Relaxed structures from a DFT study of Y on Zr's site in HfZrO4 (Cmmm)

They can include metastable forms and reference structures, such as a clean host or a free molecule. Learned potentials proposed many of the starting structures, and made any amorphous part.

A periodic cell (Hf12O48YZr11, charge -1), relaxed in r2SCAN:
72
Lattice="6.855 -6.8707 0 -6.855 -6.8707 0 0 0 -9.7154" pbc="T T T"
Hf 3.431 -10.289 -9.712
Hf 3.432 -3.439 -9.712
O 0.022 -12.416 -8.098
Zr 0.005 -10.303 -8.096
O -3.415 -9.071 -8.095
O 3.433 -8.953 -8.095
O -0.012 -8.19 -8.095
Y -3.435 -6.866 -8.097
Zr 3.424 -6.867 -8.098
O -0.007 -5.544 -8.098
O 3.426 -4.78 -8.098
O -3.427 -4.659 -8.098
Zr 0.005 -3.432 -8.096
O 0.016 -1.319 -8.095
O -1.339 -10.317 -6.477
O 1.347 -10.291 -6.476
Hf 3.432 -10.291 -6.482
Hf -6.85 -6.867 -6.469
Hf -0.007 -6.867 -6.468
O 2.085 -6.867 -6.475
O 4.771 -6.863 -6.476
O -1.339 -3.423 -6.476
O 1.347 -3.438 -6.476
Hf 3.432 -3.443 -6.483
O -4.824 -6.87 -6.355
O -2.03 -6.863 -6.361
Zr 0.004 -10.303 -4.857
O -3.421 -8.996 -4.857
Zr -3.423 -6.866 -4.851
Zr 3.43 -6.865 -4.859
O -3.426 -4.739 -4.858
Zr 0.003 -3.431 -4.857
O -0.031 -12.408 -4.849
O 3.431 -8.97 -4.844
O 0.033 -8.196 -4.849
O 0.037 -5.537 -4.849
O 3.429 -4.762 -4.846
O -0.035 -1.326 -4.848
Hf -0.001 -13.736 -3.239
Hf -3.423 -10.301 -3.238
O -1.341 -10.289 -3.239
O 1.349 -10.318 -3.238
O -4.791 -6.868 -3.238
O -2.059 -6.864 -3.238
Hf 0.006 -6.866 -3.239
O 2.087 -6.866 -3.239
O 4.772 -6.864 -3.239
Hf -3.424 -3.434 -3.238
O -1.342 -3.449 -3.239
O 1.349 -3.414 -3.239
O -0.031 -12.409 -1.627
Zr 0.003 -10.303 -1.621
O -3.42 -8.993 -1.622
O 3.432 -8.969 -1.634
O 0.033 -8.197 -1.63
Zr -3.424 -6.865 -1.625
Zr 3.431 -6.866 -1.619
O 0.036 -5.537 -1.627
O 3.429 -4.763 -1.628
O -3.426 -4.739 -1.617
Zr 0.003 -3.433 -1.621
O -0.036 -1.327 -1.63
O -4.825 -6.879 -0.123
O -2.03 -6.866 -0.116
O -1.339 -10.313 0
O 1.347 -10.29 -0.002
Hf -6.849 -6.87 -0.01
Hf -0.007 -6.869 -0.01
O 2.085 -6.871 -0.003
O 4.771 -6.867 -0.001
O -1.339 -3.422 -0.001
O 1.346 -3.434 -0.001

A periodic cell (Hf12O48YZr11, charge +1), relaxed in r2SCAN:
72
Lattice="6.855 -6.8707 0 -6.855 -6.8707 0 0 0 -9.7154" pbc="T T T"
O -1.407 -10.264 -9.697
O 1.315 -10.241 -9.705
Hf 3.394 -10.195 -9.709
O 2.133 -6.808 -9.693
Hf -0.072 -0.078 -9.691
O -4.675 -7.366 -9.617
O -4.053 -8.509 -8.863
O 0.068 -12.439 -8.128
Zr -0.022 -10.317 -8.097
O 3.423 -8.877 -8.072
O -0.001 -8.192 -8.091
Zr 3.463 -6.807 -8.067
O -0.097 -5.575 -8.064
O -3.487 -4.584 -8.112
O 3.427 -4.607 -8.1
Zr -0.025 -3.461 -8.105
O -0.037 -1.348 -8.064
Y -3.116 -6.657 -8.024
O -1.41 -10.265 -6.491
O 1.313 -10.279 -6.472
Hf 3.394 -10.251 -6.468
Hf -6.764 -6.873 -6.463
O 2.151 -6.809 -6.456
O 4.818 -6.798 -6.473
O -1.372 -3.438 -6.473
O 1.35 -3.428 -6.492
O -4.736 -6.879 -6.439
Hf 0.073 -6.897 -6.441
O -1.962 -6.943 -6.253
Hf 3.391 -3.612 -6.302
O -3.458 -9.024 -4.874
Zr -3.46 -6.88 -4.854
O -3.458 -4.755 -4.882
Zr -0.035 -3.44 -4.857
O 0.018 -12.417 -4.847
Zr -0.018 -10.311 -4.845
O 3.427 -8.992 -4.808
O 0.092 -8.216 -4.83
Zr 3.523 -6.949 -4.837
O 0.071 -5.543 -4.849
O 3.426 -4.806 -4.796
O -0.003 -1.318 -4.834
O 2.135 -6.864 -3.254
O -1.385 -3.496 -3.251
Hf -3.461 -10.264 -3.214
O -1.365 -10.325 -3.226
O 1.32 -10.342 -3.227
Hf -6.808 -6.864 -3.211
O -4.747 -6.872 -3.202
O -2.033 -6.878 -3.244
Hf 0.065 -6.872 -3.243
O 4.814 -6.829 -3.202
Hf -3.466 -3.509 -3.225
O 1.322 -3.418 -3.24
O -3.415 -8.974 -1.68
O 3.419 -8.964 -1.666
Zr -3.29 -6.866 -1.675
Zr -0.021 -10.307 -1.607
O 0.078 -8.207 -1.626
Zr 3.419 -6.885 -1.636
O 0.048 -5.561 -1.643
O 3.399 -4.749 -1.643
Zr -0.046 -3.468 -1.631
O -0.02 -1.342 -1.622
O 0.113 -12.446 -1.529
O -3.496 -4.765 -1.547
O -1.96 -6.836 -0.156
Hf 3.359 -3.47 -0.099
Hf 0.061 -6.88 -0.009
O 4.787 -6.854 0
O 1.28 -3.584 -0.028
O -1.383 -3.401 0

A periodic cell (Hf24O96YZr23, charge -1), relaxed in r2SCAN:
144
Lattice="-13.71 0 0 -6.855 -6.8707 9.7154 -6.855 6.8707 9.7154" pbc="T T T"
O -4.767 0 0
O -2.09 0 0.001
Y -10.287 0.001 1.618
Zr -3.43 0 1.619
O -15.8 0.001 3.237
Hf -13.703 0 3.25
Hf -6.865 0 3.25
O -4.767 0 3.238
O -11.68 -0.001 3.371
O -8.887 0.002 3.369
Zr -13.715 -3.433 4.859
Zr -6.85 -3.433 4.859
O -10.282 -2.128 4.865
O -3.428 -2.112 4.854
O -13.744 -1.329 4.874
O -6.824 -1.329 4.874
Zr -10.282 0 4.872
Zr -3.428 0 4.853
O -13.743 1.329 4.874
O -6.823 1.329 4.874
O -10.283 2.128 4.865
O -3.428 2.112 4.853
Zr -13.715 3.433 4.859
Zr -6.85 3.433 4.859
Hf -17.138 -3.435 6.478
O -15.056 -3.442 6.48
O -12.364 -3.429 6.473
Hf -10.283 -3.435 6.476
O -8.201 -3.429 6.473
O -5.509 -3.442 6.48
O -15.794 0.001 6.477
Hf -13.714 0 6.484
O -11.639 0 6.515
O -8.927 0 6.516
Hf -6.852 0 6.484
O -4.772 0.001 6.476
Hf -17.138 3.435 6.478
O -15.056 3.441 6.48
O -12.364 3.429 6.473
Hf -10.283 3.436 6.476
O -8.201 3.429 6.473
O -5.509 3.442 6.48
O -13.678 -5.542 8.079
O -6.888 -5.542 8.08
O -10.283 -4.758 8.1
O -17.138 -4.742 8.089
Zr -13.705 -3.438 8.095
Zr -6.86 -3.438 8.095
O -17.137 -2.1 8.079
O -10.283 -2.114 8.102
O -13.714 -1.325 8.102
O -6.852 -1.325 8.102
Zr -17.138 0.001 8.091
Zr -10.283 0 8.107
O -13.714 1.325 8.102
O -6.852 1.325 8.102
O -17.138 2.101 8.079
O -10.283 2.114 8.102
Zr -13.705 3.438 8.095
Zr -6.86 3.438 8.095
O -17.137 4.743 8.088
O -10.283 4.759 8.1
O -13.678 5.542 8.079
O -6.89 5.542 8.079
O -19.225 -3.424 9.709
Hf -17.137 -3.421 9.719
O -15.05 -3.425 9.709
O -12.363 -3.437 9.72
Hf -10.283 -3.437 9.715
O -8.202 -3.437 9.72
Hf -20.562 0 9.716
O -18.485 0 9.711
O -15.791 0 9.711
Hf -13.714 0 9.716
O -11.633 0 9.725
O -8.932 0 9.725
O -19.225 3.427 9.709
Hf -17.138 3.424 9.719
O -15.05 3.425 9.708
O -12.364 3.437 9.72
Hf -10.283 3.437 9.715
O -8.202 3.437 9.72
O -20.544 -5.549 11.334
O -13.729 -5.549 11.334
O -10.283 -4.757 11.334
O -17.139 -4.659 11.334
Zr -20.559 -3.439 11.334
Zr -13.716 -3.439 11.335
O -17.137 -2.081 11.335
O -10.283 -2.113 11.335
O -20.561 -1.324 11.334
O -13.714 -1.324 11.334
Zr -17.138 0.001 11.335
Zr -10.283 0 11.335
O -20.561 1.323 11.334
O -13.715 1.323 11.334
O -17.139 2.082 11.334
O -10.283 2.113 11.334
Zr -20.56 3.439 11.334
Zr -13.717 3.439 11.334
O -17.136 4.66 11.335
O -10.283 4.757 11.335
O -20.547 5.549 11.335
O -13.73 5.549 11.335
O -21.912 -3.437 12.949
O -12.363 -3.437 12.95
O -22.642 0 12.944
O -11.633 0 12.944
O -21.912 3.437 12.949
Hf -17.138 3.423 12.95
O -12.364 3.437 12.949
O -19.225 -3.425 12.961
Hf -17.138 -3.422 12.95
O -15.05 -3.426 12.96
Hf -10.283 -3.437 12.954
Hf -20.562 0 12.952
O -18.485 0 12.958
O -15.791 0 12.958
Hf -13.714 0 12.952
O -19.225 3.426 12.96
O -15.05 3.424 12.96
Hf -10.283 3.437 12.954
O -17.138 -2.101 14.59
O -10.283 -2.114 14.567
O -20.562 -1.325 14.567
O -13.714 -1.325 14.567
Zr -17.138 0 14.578
Zr -10.283 0 14.562
O -20.561 1.325 14.567
O -13.714 1.325 14.567
O -17.138 2.102 14.59
O -10.283 2.114 14.568
O -22.637 0 16.154
Hf -20.562 0 16.186
O -18.482 0 16.193
O -15.794 0.001 16.193
Hf -13.714 0 16.186
O -11.639 0 16.154
Zr -23.992 0 17.797
Zr -17.138 0 17.816
O -25.391 -0.003 19.297
O -22.596 0.001 19.3
Hf -20.575 0 19.419
Hf -13.704 0 19.419

A periodic cell (Hf24O96YZr23, charge +1), relaxed in r2SCAN:
144
Lattice="-13.71 0 0 -6.855 -6.8707 9.7154 -6.855 6.8707 9.7154" pbc="T T T"
O -4.734 0.002 0.02
Zr -3.389 -0.021 1.65
Y -9.979 0.201 1.691
O -15.752 -0.006 3.242
Hf -13.624 -0.015 3.244
O -4.732 -0.02 3.235
O -11.591 -0.03 3.294
Hf -6.798 -0.017 3.271
O -8.829 -0.082 3.466
O -10.304 2.12 4.837
O -3.43 2.094 4.818
Zr -6.858 3.42 4.849
Zr -13.736 -3.43 4.862
Zr -6.86 -3.435 4.866
O -10.305 -2.156 4.891
O -17.134 -2.133 4.868
O -13.708 -1.327 4.875
O -6.782 -1.347 4.884
Zr -17.096 -0.02 4.86
Zr -10.31 -0.008 4.891
O -13.687 1.317 4.858
O -6.808 1.316 4.873
Zr -13.717 3.424 4.857
Hf -17.16 3.433 6.402
O -8.231 3.404 6.446
Hf -17.149 -3.47 6.477
O -15.065 -3.466 6.487
O -8.203 -3.454 6.502
O -5.515 -3.464 6.472
O -12.363 -3.424 6.479
O -15.78 0.013 6.484
Hf -13.704 0.008 6.488
O -11.63 -0.007 6.53
O -8.929 -0.028 6.514
Hf -6.848 -0.018 6.484
O -4.756 0.007 6.472
O -15.07 3.428 6.458
O -12.381 3.423 6.488
Hf -10.306 3.394 6.486
O -5.531 3.431 6.471
Hf -10.287 -3.398 6.572
O -17.158 2.118 8.034
O -17.123 4.753 7.978
O -13.637 -5.541 8.073
O -17.196 -4.769 8.143
O -10.284 -4.769 8.121
Zr -6.838 -3.458 8.108
Zr -13.701 -3.435 8.099
O -17.138 -2.093 8.054
O -10.286 -2.113 8.148
O -13.718 -1.318 8.107
O -6.825 -1.347 8.107
Zr -17.141 -0.006 8.08
Zr -10.267 0.01 8.116
O -13.726 1.336 8.108
O -6.884 1.293 8.092
O -10.289 2.11 8.112
Zr -13.746 3.448 8.091
Zr -6.913 3.396 8.076
O -10.29 4.75 8.092
O -6.868 5.517 8.083
O -13.662 5.551 8.073
O -6.723 -5.598 8.165
Hf -17.207 3.407 9.566
O -12.369 -3.458 9.735
Hf -10.283 -3.457 9.75
O -8.196 -3.473 9.718
O -19.214 -3.381 9.718
O -15.065 -3.416 9.701
Hf -17.142 -3.334 9.713
Hf -20.557 -0.019 9.718
Hf -13.709 0.008 9.719
O -11.632 0.007 9.728
O -8.923 -0.006 9.729
O -18.473 0.055 9.716
O -15.799 0.059 9.715
O -19.28 3.291 9.657
O -12.401 3.443 9.721
Hf -10.312 3.439 9.725
O -8.23 3.442 9.725
O -15.123 3.507 9.725
O -8.915 6.836 9.712
Hf -6.922 6.783 9.733
O -18.385 6.371 9.793
O -17.768 5.236 10.547
O -20.471 -5.587 11.297
O -10.27 -4.782 11.336
O -17.173 -4.587 11.318
Zr -20.555 -3.455 11.334
Zr -13.733 -3.431 11.334
O -10.28 -2.118 11.334
O -17.133 -2 11.344
O -20.544 -1.336 11.339
O -13.731 -1.317 11.339
Zr -10.273 0.001 11.324
Zr -17.137 0.086 11.328
O -20.564 1.304 11.342
O -13.734 1.336 11.34
O -10.296 2.11 11.334
O -17.149 2.298 11.331
Zr -20.569 3.402 11.32
Zr -13.746 3.442 11.331
O -10.291 4.75 11.343
O -13.742 5.559 11.332
O -13.809 -5.565 11.354
O -20.585 5.511 11.353
O -21.908 -3.46 12.941
O -12.373 -3.454 12.934
Hf -10.284 -3.452 12.932
O -22.636 -0.001 12.947
O -11.631 0.007 12.937
O -12.391 3.431 12.947
O -19.222 -3.412 12.959
Hf -17.154 -3.372 12.955
O -15.073 -3.42 12.958
Hf -20.554 -0.013 12.955
Hf -13.706 0.004 12.957
O -18.457 0.073 12.968
O -15.79 0.075 12.954
O -21.916 3.41 12.95
Hf -10.294 3.425 12.954
O -19.203 3.462 12.953
O -15.121 3.502 12.95
Hf -17.169 3.271 13.162
O -10.291 -2.115 14.529
Zr -10.294 -0.004 14.532
O -17.143 -2.107 14.604
O -20.537 -1.327 14.57
O -13.71 -1.322 14.573
Zr -17.095 -0.065 14.587
O -20.54 1.327 14.565
O -13.712 1.323 14.579
O -10.292 2.101 14.567
O -17.135 2.072 14.671
O -22.61 0.006 16.147
Hf -20.512 0.008 16.176
O -18.451 -0.009 16.185
O -15.763 0.012 16.215
Hf -13.669 -0.012 16.201
O -11.601 -0.004 16.17
Zr -23.868 -0.012 17.728
Zr -17.141 -0.017 17.807
O -22.538 0.038 19.252
Hf -20.51 0.004 19.413

A periodic cell (Hf12O48YZr11, charge +1), relaxed in HSE06:
72
Lattice="6.855 -6.8707 0 -6.855 -6.8707 0 0 0 -9.7154" pbc="T T T"
O -1.396 -10.264 -9.696
O 1.301 -10.243 -9.704
Hf 3.393 -10.198 -9.708
Hf 6.775 -6.945 -9.691
O 2.147 -6.812 -9.696
O -4.658 -7.375 -9.604
O -4.064 -8.487 -8.855
O 0.067 -12.433 -8.124
Zr -0.024 -10.316 -8.096
O 3.423 -8.872 -8.073
O -0.011 -8.199 -8.09
Zr 3.462 -6.816 -8.068
O -0.103 -5.568 -8.068
O -3.485 -4.585 -8.107
O 3.429 -4.615 -8.106
Zr -0.033 -3.459 -8.104
O -0.049 -1.354 -8.066
Y -3.122 -6.658 -8.027
O -1.401 -10.262 -6.493
O 1.299 -10.282 -6.472
Hf 3.394 -10.248 -6.465
Hf -6.765 -6.876 -6.461
O 2.159 -6.81 -6.464
O 4.8 -6.801 -6.473
O -1.359 -3.44 -6.467
O 1.34 -3.426 -6.497
O -4.728 -6.879 -6.417
Hf 0.068 -6.895 -6.442
O -1.974 -6.941 -6.252
Hf 3.391 -3.612 -6.313
O -3.458 -9.021 -4.88
Zr -3.456 -6.881 -4.852
O -3.455 -4.759 -4.877
Zr -0.031 -3.439 -4.855
O 0.015 -12.41 -4.847
Zr -0.018 -10.31 -4.845
O 3.428 -8.979 -4.809
O 0.097 -8.221 -4.831
Zr 3.517 -6.944 -4.84
O 0.074 -5.535 -4.849
O 3.428 -4.808 -4.812
O -0.005 -1.327 -4.833
Hf -3.456 -10.267 -3.222
O -1.35 -10.324 -3.229
O 1.31 -10.342 -3.228
Hf -6.806 -6.864 -3.211
O -4.731 -6.874 -3.201
O -2.044 -6.878 -3.236
Hf 0.064 -6.871 -3.243
O 2.147 -6.863 -3.248
O 4.8 -6.837 -3.207
Hf -3.463 -3.507 -3.222
O -1.368 -3.492 -3.247
O 1.314 -3.42 -3.24
O -3.404 -8.976 -1.686
O 3.419 -8.955 -1.661
Zr -3.283 -6.874 -1.674
Zr -0.021 -10.309 -1.608
O 0.08 -8.215 -1.629
Zr 3.421 -6.883 -1.639
O 0.052 -5.554 -1.642
O 3.402 -4.754 -1.641
Zr -0.04 -3.468 -1.629
O -0.016 -1.349 -1.617
O 0.103 -12.44 -1.534
O -3.494 -4.777 -1.548
O -1.966 -6.837 -0.16
Hf 3.358 -3.469 -0.103
Hf 0.065 -6.881 -0.01
O 4.777 -6.848 0.001
O 1.271 -3.575 -0.023
O -1.37 -3.401 -0.003

A periodic cell (Hf12O48YZr11, charge -1), relaxed in HSE06:
72
Lattice="6.855 -6.8707 0 -6.855 -6.8707 0 0 0 -9.7154" pbc="T T T"
Hf 3.431 -10.287 -9.71
Hf 3.431 -3.444 -9.712
O 0.021 -12.41 -8.097
Zr 0.004 -10.303 -8.096
O -3.42 -9.076 -8.095
O 3.432 -8.943 -8.095
O -0.013 -8.197 -8.096
Y -3.43 -6.867 -8.095
Zr 3.425 -6.865 -8.096
O -0.009 -5.538 -8.097
O 3.427 -4.788 -8.097
O -3.427 -4.658 -8.097
Zr 0.004 -3.432 -8.097
O 0.016 -1.325 -8.095
O -1.326 -10.317 -6.476
O 1.333 -10.29 -6.475
Hf 3.431 -10.288 -6.482
Hf -6.847 -6.867 -6.466
Hf -0.006 -6.867 -6.467
O 2.099 -6.868 -6.474
O 4.76 -6.864 -6.475
O -1.326 -3.422 -6.475
O 1.332 -3.44 -6.476
Hf 3.431 -3.445 -6.479
O -4.816 -6.869 -6.351
O -2.036 -6.864 -6.354
Zr 0.003 -10.303 -4.855
O -3.422 -8.99 -4.857
Zr -3.425 -6.867 -4.856
Zr 3.43 -6.867 -4.856
O -3.425 -4.744 -4.858
Zr 0.004 -3.431 -4.855
O -0.033 -12.4 -4.848
O 3.432 -8.962 -4.846
O 0.036 -8.204 -4.848
O 0.038 -5.529 -4.848
O 3.43 -4.773 -4.846
O -0.036 -1.334 -4.848
Hf 0.002 -13.738 -3.239
Hf -3.425 -10.302 -3.241
O -1.331 -10.288 -3.238
O 1.337 -10.319 -3.239
Hf 3.431 -10.302 -3.239
O -4.776 -6.867 -3.239
O -2.073 -6.865 -3.24
Hf 0.005 -6.867 -3.239
O 2.098 -6.867 -3.239
O 4.761 -6.864 -3.239
O -1.331 -3.45 -3.239
O 1.336 -3.415 -3.238
O -0.032 -12.4 -1.629
Zr 0.004 -10.302 -1.622
O -3.421 -8.991 -1.622
O 3.432 -8.962 -1.633
O 0.036 -8.204 -1.63
Zr -3.424 -6.867 -1.623
Zr 3.43 -6.867 -1.621
O 0.038 -5.529 -1.628
O 3.43 -4.771 -1.631
O -3.426 -4.743 -1.619
Zr 0.003 -3.431 -1.622
O -0.037 -1.333 -1.63
O -4.816 -6.873 -0.127
O -2.037 -6.866 -0.123
O -1.326 -10.314 -0.002
O 1.333 -10.289 -0.002
Hf -6.847 -6.869 -0.012
Hf -0.007 -6.868 -0.011
O 2.099 -6.869 -0.004
O 4.759 -6.866 -0.002
O -1.327 -3.421 -0.002
O 1.333 -3.438 -0.002

A periodic cell (Hf12O48YZr11, net moment 1 μB), relaxed in HSE06:
72
Lattice="6.855 -6.8707 0 -6.855 -6.8707 0 0 0 -9.7154" pbc="T T T"
O -1.322 -10.333 -9.714
Hf 3.437 -10.273 -9.706
Hf 3.437 -3.461 -9.706
O -1.322 -3.401 -9.714
O 0.024 -12.414 -8.094
Zr 0.006 -10.309 -8.096
O -3.396 -9.06 -8.109
O 3.438 -8.944 -8.09
O -0.02 -8.191 -8.118
Y -3.546 -6.867 -8.069
Zr 3.483 -6.867 -8.069
O -0.02 -5.543 -8.119
O 3.438 -4.79 -8.09
O -3.396 -4.674 -8.109
Zr 0.006 -3.425 -8.096
O 0.024 -1.32 -8.094
Hf -3.411 -10.31 -6.48
O -1.317 -10.31 -6.472
O 1.343 -10.294 -6.48
Hf -0.023 -6.867 -6.472
O 2.087 -6.867 -6.496
Hf 6.843 -6.867 -6.457
Hf -3.411 -3.425 -6.48
O -1.317 -3.424 -6.472
O 1.343 -3.44 -6.48
O -2.058 -6.867 -6.395
O 4.749 -6.867 -6.446
O -4.831 -6.867 -6.327
Zr 0.019 -10.3 -4.854
O -3.417 -8.985 -4.858
Zr -3.392 -6.867 -4.877
Zr 3.365 -6.867 -4.858
O -3.418 -4.749 -4.858
Zr 0.019 -3.434 -4.854
O -0.045 -12.397 -4.849
O 3.424 -8.968 -4.839
O 0.026 -8.195 -4.846
O 0.026 -5.539 -4.846
O 3.424 -4.766 -4.839
O -0.045 -1.337 -4.849
O -4.81 -6.867 -3.284
O 4.74 -6.867 -3.263
Hf 6.806 -6.867 -3.253
Hf -3.411 -10.3 -3.242
O -1.322 -10.278 -3.239
O 1.348 -10.326 -3.226
O -2.103 -6.867 -3.229
Hf -0.026 -6.867 -3.228
O 2.079 -6.867 -3.215
O -1.322 -3.456 -3.239
Hf -3.411 -3.434 -3.242
O 1.348 -3.408 -3.226
Zr -3.568 -6.867 -1.719
O -0.037 -12.405 -1.637
Zr 0.002 -10.311 -1.617
O -3.388 -8.957 -1.591
O 3.438 -8.964 -1.636
O 0.014 -8.196 -1.598
Zr 3.467 -6.867 -1.641
O 0.014 -5.538 -1.598
O -3.389 -4.777 -1.591
O 3.438 -4.77 -1.636
Zr 0.002 -3.423 -1.617
O -0.038 -1.329 -1.637
O -4.828 -6.867 -0.138
O -2.017 -6.867 -0.138
O 1.342 -10.288 -0.002
Hf 0.169 -6.867 -0.001
O 2.156 -6.867 0.001
O 4.768 -6.867 -0.004
Hf 6.845 -6.867 -0.012
O 1.342 -3.446 -0.002

A periodic cell (Hf12O48YZr11, charge +1), relaxed in DD-RSH-CAM:
72
Lattice="6.855 -6.8707 0 -6.855 -6.8707 0 0 0 -9.7154" pbc="T T T"
O -1.387 -10.264 -9.696
O 1.301 -10.253 -9.703
Hf 3.401 -10.199 -9.71
O 4.768 -6.855 -9.711
Hf 6.765 -6.947 -9.69
O 2.146 -6.821 -9.698
O -4.652 -7.374 -9.622
O -4.062 -8.47 -8.884
O 0.063 -12.436 -8.124
Zr -0.022 -10.316 -8.096
O 3.424 -8.872 -8.074
O -0.009 -8.197 -8.087
Zr 3.45 -6.822 -8.067
O -0.083 -5.568 -8.07
O -3.469 -4.578 -8.107
O 3.426 -4.605 -8.104
Zr -0.026 -3.459 -8.1
O -0.042 -1.353 -8.067
Y -3.148 -6.654 -8.029
O -1.389 -10.276 -6.488
O 1.301 -10.284 -6.473
Hf 3.401 -10.249 -6.464
Hf -6.776 -6.873 -6.461
O 2.158 -6.816 -6.461
O 4.785 -6.808 -6.471
O -1.348 -3.436 -6.468
O 1.341 -3.431 -6.491
O -4.737 -6.871 -6.41
Hf 0.059 -6.892 -6.439
O -1.985 -6.926 -6.267
Hf 3.397 -3.619 -6.307
O -3.45 -9.023 -4.876
Zr -3.46 -6.88 -4.86
O -3.45 -4.754 -4.875
Zr -0.027 -3.438 -4.853
O 0.009 -12.414 -4.844
Zr -0.01 -10.312 -4.843
O 3.428 -8.983 -4.812
O 0.087 -8.22 -4.832
Zr 3.512 -6.95 -4.834
O 0.068 -5.537 -4.844
O 3.429 -4.814 -4.804
O -0.004 -1.324 -4.836
Hf -3.449 -10.269 -3.222
O -1.341 -10.324 -3.229
O 1.309 -10.341 -3.225
Hf -6.806 -6.866 -3.211
O -4.727 -6.872 -3.204
O -2.049 -6.878 -3.238
Hf 0.065 -6.873 -3.242
O 2.147 -6.867 -3.244
O 4.792 -6.846 -3.207
Hf -3.458 -3.505 -3.223
O -1.36 -3.485 -3.248
O 1.314 -3.421 -3.238
O -3.396 -8.977 -1.69
O 3.418 -8.959 -1.657
Zr -3.279 -6.874 -1.675
Zr -0.018 -10.307 -1.605
O 0.068 -8.213 -1.627
Zr 3.42 -6.886 -1.639
O 0.049 -5.555 -1.642
O -3.482 -4.769 -1.553
O 3.401 -4.753 -1.637
Zr -0.037 -3.468 -1.629
O -0.018 -1.346 -1.615
O 0.085 -12.443 -1.538
O -1.975 -6.827 -0.153
Hf 3.36 -3.467 -0.105
Hf 0.058 -6.881 -0.009
O 1.271 -3.563 -0.026
O -1.36 -3.402 0.001

A periodic cell (Hf12O48YZr11, charge -1), relaxed in DD-RSH-CAM:
72
Lattice="6.855 -6.8707 0 -6.855 -6.8707 0 0 0 -9.7154" pbc="T T T"
Hf 3.431 -10.285 -9.71
Hf 3.431 -3.446 -9.712
O 0.02 -12.412 -8.097
Zr 0.004 -10.303 -8.096
O -3.421 -9.085 -8.095
O 3.431 -8.943 -8.095
O -0.011 -8.194 -8.096
Y -3.429 -6.867 -8.095
Zr 3.426 -6.865 -8.096
O -0.009 -5.54 -8.097
O 3.427 -4.788 -8.097
O -3.427 -4.649 -8.097
Zr 0.004 -3.432 -8.097
O 0.014 -1.322 -8.095
O -1.321 -10.317 -6.476
O 1.328 -10.29 -6.474
Hf 3.431 -10.286 -6.482
Hf -6.846 -6.867 -6.464
Hf -0.007 -6.867 -6.465
O 2.104 -6.868 -6.473
O 4.755 -6.865 -6.474
O -1.321 -3.422 -6.475
O 1.327 -3.441 -6.476
Hf 3.431 -3.447 -6.479
O -4.815 -6.869 -6.347
O -2.037 -6.864 -6.35
Zr 0.003 -10.303 -4.855
O -3.422 -8.994 -4.857
Zr -3.425 -6.867 -4.858
Zr 3.43 -6.867 -4.855
O -3.425 -4.739 -4.857
Zr 0.004 -3.431 -4.855
O -0.032 -12.402 -4.847
O 3.432 -8.964 -4.846
O 0.035 -8.202 -4.848
O 0.037 -5.531 -4.848
O 3.43 -4.772 -4.845
O -0.035 -1.332 -4.847
Hf -3.425 -10.303 -3.242
O -1.326 -10.29 -3.238
O 1.332 -10.317 -3.239
Hf 3.43 -10.3 -3.24
Hf -6.851 -6.867 -3.24
O -4.77 -6.867 -3.239
O -2.08 -6.865 -3.24
Hf 0.003 -6.867 -3.239
O 2.102 -6.867 -3.239
O 4.758 -6.865 -3.239
O -1.326 -3.449 -3.239
O 1.332 -3.416 -3.238
O -0.031 -12.402 -1.63
Zr 0.004 -10.302 -1.622
O -3.421 -8.996 -1.622
O 3.432 -8.963 -1.632
O 0.035 -8.202 -1.63
Zr -3.425 -6.867 -1.621
Zr 3.43 -6.867 -1.622
O 0.037 -5.531 -1.629
O 3.43 -4.77 -1.632
O -3.425 -4.738 -1.619
Zr 0.003 -3.431 -1.622
O -0.035 -1.331 -1.631
O -4.814 -6.872 -0.13
O -2.038 -6.866 -0.127
O -1.321 -10.315 -0.002
O 1.328 -10.288 -0.002
Hf -6.846 -6.868 -0.013
Hf -0.007 -6.868 -0.012
O 2.104 -6.869 -0.004
O 4.754 -6.866 -0.003
O -1.322 -3.42 -0.002
O 1.328 -3.439 -0.002

A periodic cell (Hf12O48YZr11, net moment 1 μB), relaxed in DD-RSH-CAM:
72
Lattice="6.855 -6.8707 0 -6.855 -6.8707 0 0 0 -9.7154" pbc="T T T"
O -1.318 -10.327 -9.714
Hf 3.436 -10.276 -9.707
Hf 3.436 -3.458 -9.707
O -1.318 -3.407 -9.714
O 0.025 -12.417 -8.093
Zr 0.005 -10.308 -8.096
O -3.401 -9.065 -8.108
O 3.441 -8.944 -8.093
O -0.01 -8.187 -8.12
Y -3.558 -6.867 -8.061
Zr 3.488 -6.867 -8.067
O -0.009 -5.547 -8.12
O 3.44 -4.79 -8.093
O -3.401 -4.669 -8.107
Zr 0.005 -3.427 -8.096
O 0.024 -1.317 -8.093
Hf -3.413 -10.313 -6.481
O -1.313 -10.309 -6.473
O 1.337 -10.294 -6.479
Hf -0.024 -6.867 -6.473
O 2.094 -6.867 -6.494
Hf 6.842 -6.867 -6.455
Hf -3.413 -3.421 -6.481
O -1.313 -3.425 -6.473
O 1.337 -3.44 -6.479
O -2.063 -6.867 -6.392
O 4.746 -6.867 -6.446
O -4.83 -6.867 -6.319
Zr 0.016 -10.299 -4.855
O -3.418 -8.988 -4.859
Zr -3.388 -6.867 -4.877
Zr 3.367 -6.867 -4.858
O -3.418 -4.746 -4.859
Zr 0.016 -3.435 -4.855
O -0.045 -12.399 -4.848
O 3.423 -8.969 -4.839
O 0.023 -8.191 -4.846
O 0.024 -5.543 -4.845
O 3.423 -4.765 -4.839
O -0.045 -1.335 -4.848
O -4.807 -6.867 -3.284
O 4.737 -6.867 -3.263
Hf 6.803 -6.867 -3.254
Hf -3.413 -10.3 -3.242
O -1.319 -10.279 -3.238
O 1.341 -10.323 -3.228
O -2.112 -6.867 -3.225
Hf -0.027 -6.867 -3.225
O 2.085 -6.867 -3.216
O -1.319 -3.455 -3.238
Hf -3.413 -3.434 -3.242
O 1.341 -3.41 -3.228
Zr -3.581 -6.867 -1.723
O -0.036 -12.407 -1.637
Zr 0.002 -10.308 -1.618
O -3.396 -8.958 -1.595
O 3.44 -8.967 -1.636
O 0.021 -8.192 -1.595
Zr 3.473 -6.867 -1.644
O 0.021 -5.542 -1.595
O -3.396 -4.776 -1.595
O 3.44 -4.767 -1.636
Zr 0.002 -3.426 -1.618
O -0.036 -1.327 -1.637
O -4.828 -6.867 -0.14
O -2.017 -6.867 -0.131
O 1.336 -10.287 -0.002
Hf 0.191 -6.867 0
O 2.17 -6.867 0
O 4.766 -6.867 -0.004
Hf 6.845 -6.867 -0.013
O 1.336 -3.446 -0.002
